Crystal record: RbS2 (I4/mmm)

This crystal was modelled from RbO2 (I4/mmm) by replacing O by S.

We optimised the atoms and lattice with plane-wave PBEsol in our DFT code, keeping the symmetry.

Computing times, on virtual CPUs of a shared Intel Xeon (Granite Rapids) server
Method | k-points | One run
PBEsol (our DFT code) | 11×11×11 | 23 s on 1 CPU
r2SCAN (our DFT code) | 11×11×11 | 33 s on 1 CPU
One run is the wall time to compute the 3-atom cell from scratch, at fixed geometry with those k-points, plus any analysis of its bands, orbitals and charges, which differs between methods.

A machine-learned potential finds that this structure, once disturbed, distorts and gains at least 146 meV per atom. The formation energy's elemental references include the S8 molecule. The plasma energy is the unscreened one, from the bands' slopes on the Fermi surface, which was sampled on a fine grid of its own, and not on the k-mesh. It is not the plasmon's energy, which is shifted by transitions between bands. Among metals that have been measured, Drude fits to optical data mostly come within 10% of such values for simple and noble metals. They are up to about 40% lower for transition metals and their compounds, and lower still for strongly correlated ones. The mean over directions is a root mean square, and can be far from the value in any one direction: here the values in the basal plane and along c differ by a factor of up to 2.1. The product ρλ of resistivity and mean free path follows from the Fermi surface alone, which was sampled on a fine grid of its own, and not on the k-mesh. It assumes one mean free path λ for all electrons, and gives neither ρ nor λ by itself. The smaller it is, the less resistivity a thin film's or wire's surfaces add. As a guide to real films it is rough: among metals that have been measured, fits to resistivity against thickness match it for some, and are larger for most, at times tenfold. The mean over directions is a harmonic one, and can be far from the value in any one direction: here the values in the basal plane and along c differ by a factor of up to 3.4.

The crystal is tetragonal (I4/mmm). Its primitive cell in POSCAR format:
RbS2
1.0
-2.286 2.286 4.1732
2.286 -2.286 4.1732
2.286 2.286 -4.1732
S Rb
2 1
Direct
0.3801 0.3801 0
0.6199 0.6199 0
0 0 0

At 0 K, PBEsol finds almost no stiffness against one strain.

Property | PBEsol
Formation energy (eV/atom) | −0.536
Volume per atom (Å³) | 29.08
Drude plasma energy (mean over directions), in eV | 2.82
Resistivity times mean free path, ρλ (mean over directions), in 10⁻¹⁶ Ω m² | 18.3

It has no band gap in PBEsol, and the states at the Fermi level are mainly S p. Local-orbital PBE+D3 in the program CP2K disagrees on the volume per atom, giving 32.41 Å³. The machine-learned potential MACE-MPA-0 has no result, as it relaxes the crystal to another structure.